Relaxed structures: KNa2Sb

The outermost plane of Na on both faces of a (110) film of KNa2Sb was replaced by Li, Ag or In. The film has 12 atoms in its cell. They relaxed, at the in-plane lattice that an earlier step gave it.

A (110) film of KNa2Sb, about 8 Å thick, relaxed in PBEsol (our DFT code):
12
Lattice="5.4345 0 0 0 7.6855 0 0 0 18.4347" pbc="T T F"
Na 0 1.552 6.336
Na 0 6.133 6.336
K 2.717 3.843 6.511
Sb 2.717 0 6.594
K 0 0 9.217
Na 2.717 1.881 9.217
Sb 0 3.843 9.217
Na 2.717 5.805 9.217
Sb 2.717 0 11.841
K 2.717 3.843 11.923
Na 0 1.552 12.098
Na 0 6.133 12.098

A (110) film of KNa2Sb, about 8 Å thick, relaxed in N12 (VASP):
12
Lattice="5.4345 0 0 0 7.6855 0 0 0 18.4347" pbc="T T F"
Na 0 1.58 6.343
K 2.717 3.843 6.35
Na 0 6.105 6.343
Sb 2.717 0 6.54
K 0 0 9.217
Na 2.717 1.905 9.217
Sb 0 3.843 9.217
Na 2.717 5.78 9.217
Sb 2.717 0 11.895
Na 0 1.58 12.091
K 2.717 3.843 12.085
Na 0 6.105 12.091

A (110) film of KNa2Sb, about 8 Å thick, relaxed in r2SCAN (GPAW):
12
Lattice="5.4345 0 0 0 7.6855 0 0 0 18.4347" pbc="T T F"
Na 0 1.55 6.343
Na 0 6.135 6.343
K 2.717 3.843 6.494
Sb 2.717 0 6.578
K 0 0 9.217
Na 2.717 1.89 9.217
Sb 0 3.843 9.217
Na 2.717 5.795 9.217
Sb 2.717 0 11.857
K 2.717 3.843 11.941
Na 0 1.55 12.092
Na 0 6.135 12.092

A (110) film of KNa2Sb, about 8 Å thick, with Li for the outermost Na, relaxed in PBEsol (our DFT code):
12
Lattice="5.4345 0 0 0 7.6855 0 0 0 18.7616" pbc="T T F"
K 2.717 3.843 6.507
Li 0 1.402 6.716
Li 0 6.283 6.716
Sb 2.717 0 6.776
K 0 0 9.381
Na 2.717 1.953 9.381
Sb 0 3.843 9.381
Na 2.717 5.733 9.381
Sb 2.717 0 11.986
Li 0 1.402 12.045
Li 0 6.283 12.045
K 2.717 3.843 12.255

A (110) film of KNa2Sb, about 8 Å thick, with Li for the outermost Na, relaxed in N12 (VASP):
12
Lattice="5.4345 0 0 0 7.6855 0 0 0 18.7616" pbc="T T F"
K 2.717 3.843 6.448
Sb 2.717 0 6.711
Li 0 1.411 6.738
Li 0 6.274 6.738
K 0 0 9.381
Na 2.717 1.943 9.381
Sb 0 3.843 9.381
Na 2.717 5.742 9.381
Li 0 1.411 12.024
Li 0 6.274 12.024
Sb 2.717 0 12.051
K 2.717 3.843 12.314

A (110) film of KNa2Sb, about 8 Å thick, with Li for the outermost Na, relaxed in r2SCAN (GPAW):
12
Lattice="5.4345 0 0 0 7.6855 0 0 0 18.7616" pbc="T T F"
K 2.717 3.843 6.495
Li 0 1.395 6.689
Li 0 6.29 6.689
Sb 2.717 0 6.756
K 0 0 9.381
Na 2.717 1.961 9.381
Sb 0 3.843 9.381
Na 2.717 5.725 9.381
Sb 2.717 0 12.006
Li 0 1.395 12.073
Li 0 6.29 12.073
K 2.717 3.843 12.266

A (110) film of KNa2Sb, about 8 Å thick, with Ag for the outermost Na, relaxed in PBEsol (our DFT code):
12
Lattice="5.4345 0 0 0 7.6855 0 0 0 18.7616" pbc="T T F"
K 2.717 3.843 6.255
Sb 2.717 0 6.788
Ag 0 1.374 6.753
Ag 0 6.311 6.753
K 0 0 9.381
Na 2.717 2.002 9.381
Sb 0 3.843 9.381
Na 2.717 5.683 9.381
Sb 2.717 0 11.974
Ag 0 1.374 12.009
Ag 0 6.311 12.009
K 2.717 3.843 12.506

A (110) film of KNa2Sb, about 8 Å thick, with Ag for the outermost Na, relaxed in N12 (VASP):
12
Lattice="5.4345 0 0 0 7.6855 0 0 0 18.7616" pbc="T T F"
K 2.717 3.843 6.29
Ag 0 1.387 6.687
Ag 0 6.299 6.687
Sb 2.717 0 6.751
K 0 0 9.381
Na 2.717 1.981 9.381
Sb 0 3.843 9.381
Na 2.717 5.705 9.381
Sb 2.717 0 12.011
Ag 0 1.387 12.074
Ag 0 6.299 12.074
K 2.717 3.843 12.472

A (110) film of KNa2Sb, about 8 Å thick, with Ag for the outermost Na, relaxed in r2SCAN (GPAW):
12
Lattice="5.4345 0 0 0 7.6855 0 0 0 18.7616" pbc="T T F"
K 2.717 3.843 6.231
Ag 0 1.384 6.708
Ag 0 6.302 6.708
Sb 2.717 0 6.776
K 0 0 9.381
Na 2.717 2.011 9.381
Sb 0 3.843 9.381
Na 2.717 5.675 9.381
Sb 2.717 0 11.985
Ag 0 1.384 12.053
Ag 0 6.302 12.053
K 2.717 3.843 12.53

A (110) film of KNa2Sb, about 8 Å thick, with In for the outermost Na, relaxed in PBEsol (our DFT code):
12
Lattice="5.4345 0 0 0 7.6855 0 0 0 18.7616" pbc="T T F"
K 2.717 3.843 5.651
In 0 1.863 6.597
In 0 5.823 6.597
Sb 2.717 0 6.791
K 0 0 9.381
Na 2.717 2.113 9.381
Sb 0 3.843 9.381
Na 2.717 5.573 9.381
Sb 2.717 0 11.971
In 0 1.863 12.164
In 0 5.823 12.164
K 2.717 3.843 13.11

A (110) film of KNa2Sb, about 8 Å thick, with In for the outermost Na, relaxed in N12 (VASP):
12
Lattice="5.4345 0 0 0 7.6855 0 0 0 18.7616" pbc="T T F"
K 2.717 3.843 5.969
In 0 1.768 6.497
In 0 5.918 6.497
Sb 2.717 0 6.762
K 0 0 9.381
Na 2.717 2.09 9.381
Sb 0 3.843 9.381
Na 2.717 5.596 9.381
Sb 2.717 0 12
In 0 1.768 12.264
In 0 5.918 12.264
K 2.717 3.843 12.792

A (110) film of KNa2Sb, about 8 Å thick, with In for the outermost Na, relaxed in r2SCAN (GPAW):
12
Lattice="5.4345 0 0 0 7.6855 0 0 0 18.7616" pbc="T T F"
K 2.717 3.843 5.459
In 0 1.892 6.56
In 0 5.793 6.56
Sb 2.717 0 6.78
K 0 0 9.381
Na 2.717 2.123 9.381
Sb 0 3.843 9.381
Na 2.717 5.563 9.381
Sb 2.717 0 11.982
In 0 1.892 12.202
In 0 5.793 12.202
K 2.717 3.843 13.303
